Computed properties of Ba2AgB2O6 (C2/m)

The starting structure is a calculated one from the Alexandria database (agm004570332).

Method
VASP relaxed the cell in r2SCAN, with PBE PAW potentials (B, O, Ag, Ba_sv_GW), a 520 eV cutoff, Gaussian smearing of 0.1 eV. A copy was also relaxed with PBEsol (VASP) and the machine-learned potential SevenNet-l3i5.

Computing times, on virtual CPUs of a shared Intel Xeon server
Method | k-points | One run
r2SCAN (VASP) | 7×7×5 | 2.8 min on 6 CPUs
PBEsol (VASP) | 7×7×5 | 3.8 min on 2 CPUs
MVS (VASP) | 7×7×5 | 7.1 min on 2 CPUs
LAK (VASP) | 7×7×5 | 10 min on 2 CPUs
SevenNet-l3i5 | n/a | under 1 s on 1 CPU
One run is the wall time to compute the 11-atom cell from scratch, at fixed geometry with those k-points, plus any analysis of its bands, orbitals and charges, which differs between methods.

Optical values are for the mean permittivity over polarisations, from direct transitions, broadened by 0.1 eV or more, and lack excitons, local fields and phonons. They have a k-mesh of their own (10×10×8), which can leave them a few per cent off. Free electrons have Gaussian fillings of 0.2 eV here, and an assumed damping of 0.1 eV. In tests on transparent crystals, the index at 589 nm was typically 11% too high in PBEsol and 6% too high in r2SCAN. In tests on known metals, the reflectance of orange or red light was typically 5 points off, but up to 30 in coloured ones such as copper and gold. In tests on known crystals, the index and extinction at 193 nm were typically 0.1 off, and at times 0.6. The density of states is a broadened average over interpolated bands, and can be 20% or more from the value at the Fermi level itself.

Properties
Property | r2SCAN | PBEsol | SevenNet-l3i5
Formation energy (eV/atom) | −2.514 | −2.369 | −2.274
Volume per atom (Å³) | 14.30 | 14.00 | 15.03
Reflectance at 589 nm (%) | 7.9 | 9.3 | n/a
Refractive index at 589 nm | 1.75 | 1.85 | n/a
Extinction coefficient at 193 nm | 0.29 | 0.43 | n/a
Bulk modulus (GPa) | n/a | n/a | 60
Density of states within 0.4 eV of E_F (states/eV per atom) | 0.11 | 0.11 | n/a

It has no band gap in r2SCAN, and the states at the Fermi level are mainly Ag d and O p. The hybrid HSE06 in the program VASP has no result, as it failed a test of convergence.

Stability
At 0 K, SevenNet-l3i5 finds no imaginary vibration at the zone centre.

Structure
The crystal is monoclinic, C2/m (No. 12), with a = 10.578 Å, b = 5.180 Å, c = 6.351 Å, β = 115.3°. Its sites are B 4i (0.4803, 0, 0.237); O 4i (0.3395, 0, 0.161), 8j (0.0592, 0.273, 0.282); Ag 2a (0, 0, 0); Ba 4i (0.1965, 0, 0.700).